Relaxed structures: TiNb3Co7Cu

In TiNb3Co7Cu, every Cu atom was replaced by Al, Ni, Ag or Pt. Each began in the structure of TiNb3Co7Cu, and the atoms and the lattice relaxed within its symmetry.

TiNb3Co7Cu (R3m), relaxed in PBEsol (VASP):
{"group": "R3m", "cell": {"a": 4.712, "c": 22.833}, "sites": [["Co", "3a", 0, 0, 0.813], ["Co", "9b", 0.0037, 0.5018, 0.5617], ["Co", "9b", 0.1676, 0.3351, 0.3968], ["Cu", "3a", 0, 0, 0.3126], ["Nb", "3a", 0, 0, 0.0025], ["Nb", "3a", 0, 0, 0.1277], ["Nb", "3a", 0, 0, 0.6218], ["Ti", "3a", 0, 0, 0.4969]]}
